Computed properties of Sc6HgAlC2 (P4/mmm)

This crystal was built from Sc6InAlC2 (P4/mmm; itself made from Sc3InC by substitution) by replacing In by Hg.

How was it computed?
Structure relaxed by PBEsol in the program VASP. Relaxed separately: the machine-learned potential PET-MAD-S 1.6.

Computing times, on virtual CPUs of a shared server
Method | k-points | One run
PBEsol (VASP) | 8×8×4 | 3 min on 2 CPUs
TPSS (VASP) | 8×8×4 | 2.6 min on 6 CPUs
PET-MAD-S 1.6 | n/a | under 1 s on 1 CPU
One run is the wall time to compute the 10-atom cell from scratch, at fixed geometry with those k-points, plus any analysis of its bands, orbitals and charges, which differs between methods.

The density of states is a broadened average over interpolated bands, and can be 20% or more from the value at the Fermi level itself. The formation energy's elemental references include diamond-cubic C.

Where are the atoms?
data_Sc6HgAlC2
_symmetry_space_group_name_H-M 'P4/mmm'
_symmetry_Int_Tables_number 123
_cell_length_a 4.468
_cell_length_b 4.468
_cell_length_c 9.004
_cell_angle_alpha 90
_cell_angle_beta 90
_cell_angle_gamma 90
loop_
_atom_site_label
_atom_site_fract_x
_atom_site_fract_y
_atom_site_fract_z
C1 0.5 0.5 0.2508
Al1 0 0 0.5
Sc1 0 0.5 0.2521
Sc2 0.5 0.5 0
Sc3 0.5 0.5 0.5
Hg1 0 0 0

What is known of its stability?
At 0 K, PET-MAD-S 1.6 finds no imaginary vibration in a supercell of 40 atoms.

What does the calculation predict?
Method | Formation energy (eV/atom) | Volume per atom (Å³) | Bulk modulus (GPa) | Density of states at E_F (states/eV per atom)
PBEsol | −0.618 | 17.98 | n/a | 0.74
PET-MAD-S 1.6 | −0.730 | 18.14 | 104 | n/a

It has no band gap in PBEsol, and the states at the Fermi level are mainly Sc d.